Trigonal Co6NiTa2Sn2 from first principles

This crystal was derived from Co6NiGe2Si2 (P3m1; itself made from Co7Ge4 by substitution) by replacing Ge by Ta, then replacing Si by Sn.

Method
Our DFT code relaxed the cell in r2SCAN, with our DFT code's soft PAW datasets, plane waves to 500 eV, Gaussian smearing of 0.1 eV. A copy was also relaxed with the hybrid HSE06 (our DFT code), PBEsol (our DFT code) and the machine-learned potential MACE-MPA-0.

Computing times, on virtual CPUs of a shared Intel Xeon server
Method | k-points | One run
r2SCAN (our DFT code) | 9×9×3 | 2.8 min on 1 CPU
r2SCAN (VASP) | 9×9×3 | not given
PBEsol (our DFT code) | 9×9×3 | 1.8 min on 1 CPU
r2SCAN+rVV10 (our DFT code) | 9×9×3 | 1.9 min on 1 CPU
HSE06 (our DFT code) | 9×9×3 | 3.5 min on 16 CPUs
MACE-MPA-0 | n/a | under 1 s on 1 CPU
One run is the wall time to compute the 11-atom cell from scratch, at fixed geometry with those k-points, plus any analysis of its bands, orbitals and charges, which differs between methods.

The properties listed below are for a state with no moment on Co or Ni. HSE06 tends to make a metal's bands too wide and its moments too large, so a GGA is often nearer to measurement. The density of states is a broadened average over interpolated bands, and can be 20% or more from the value at the Fermi level itself.

Structure
The crystal is trigonal (P3m1). Its primitive cell in extended XYZ format, in Å:
11
Lattice="4.1275 0 0 -2.0638 3.5746 0 0 0 10.1188" pbc="T T T"
Sn 2.064 1.192 7.95
Sn 0 2.383 5.24
Co 0 0 8.993
Co 0 0 1.284
Co 0 0 6.346
Co 2.064 1.192 4.516
Co 0 2.383 7.698
Co 0 2.383 2.662
Ni 0 0 3.746
Ta 2.064 1.192 2.114
Ta 0 2.383 0.042

Stability
At 0 K, MACE-MPA-0 finds no imaginary vibration in a supercell of 44 atoms. In r2SCAN it is unstable against its elements.

Properties
Formation energy (eV/atom): r2SCAN gives 0.173, HSE06 gives 0.393, PBEsol gives −0.022, MACE-MPA-0 gives −0.010
Volume per atom (Å³): r2SCAN gives 13.57, HSE06 gives 13.36, PBEsol gives 13.42, MACE-MPA-0 gives 14.00
Bulk modulus (GPa): MACE-MPA-0 gives 183
Density of states within 0.4 eV of E_F (states/eV per atom): r2SCAN gives 1.04, HSE06 gives 0.59, PBEsol gives 1.11

It has no band gap in r2SCAN, and the states at the Fermi level are mainly Co d. It has none in HSE06 either.